Relaxed structures: Sn4S4SeTe3

One point defect at a time was put into Sn4S4SeTe3: S vacancy (site 1 of 2); Sn-on-Te antisite. The perfect cell has 24 atoms. Its lattice was held, and the atoms relaxed.

A neutral S vacancy (site 1 of 2) in Sn4S4SeTe3 (R3m), 24-atom cell, relaxed in PBEsol (VASP):
23
Lattice="-7.6475 0 0 -3.8237 6.6229 0 0 -4.4153 -12.8351" pbc="T T T"
Te -1.68 -3.392 -12.144
Te -3.777 0.241 -12.144
Te -6.025 -3.479 -11.968
S -7.571 0.044 -11.824
Sn -1.778 -1.027 -10.376
Sn -5.743 -1.018 -10.33
Sn -7.577 2.158 -10.33
S -7.59 -2.065 -8.855
S -9.407 1.083 -8.855
Se -3.758 -2.17 -8.802
S -5.738 1.103 -8.833
Sn -7.575 0.042 -7.361
Te -2.226 -1.285 -5.916
Te -5.526 -1.269 -5.614
Te -7.686 2.472 -5.614
S -3.864 2.184 -5.398
Sn -2.014 0.913 -4.134
Sn -4.04 4.422 -4.134
Sn -5.72 1.113 -3.9
Se -7.705 -0.033 -2.355
S -3.772 0.175 -2.412
S -5.558 3.269 -2.412
Sn -4.021 2.093 -0.703

A neutral Sn-on-Te antisite in Sn4S4SeTe3 (R3m), 24-atom cell, relaxed in PBEsol (VASP):
24
Lattice="-7.6475 0 0 -3.8237 6.6229 0 0 -4.4153 -12.8351" pbc="T T T"
Sn -6.424 -3.709 -12.631
Te -1.675 -3.444 -12.037
Te -3.82 0.271 -12.037
S -7.801 -0.089 -11.829
Sn -5.932 -1.138 -10.308
Sn -7.775 2.055 -10.308
Sn -1.924 -1.111 -10.24
S -5.923 0.996 -8.885
S -7.748 -2.16 -8.76
S -9.569 0.993 -8.76
Se -3.873 -2.236 -8.712
Sn -7.693 -0.026 -7.295
Te -5.461 -1.156 -5.721
Te -7.556 2.472 -5.721
Te -2.099 -1.212 -5.538
S -3.693 2.283 -5.453
Sn -5.532 1.221 -4.003
Sn -1.881 1.239 -3.955
Sn -3.691 4.374 -3.955
S -3.723 0.157 -2.472
S -5.549 3.321 -2.472
Se -7.443 0.118 -2.352
S -9.529 3.329 -2.433
Sn -3.693 2.283 -0.981
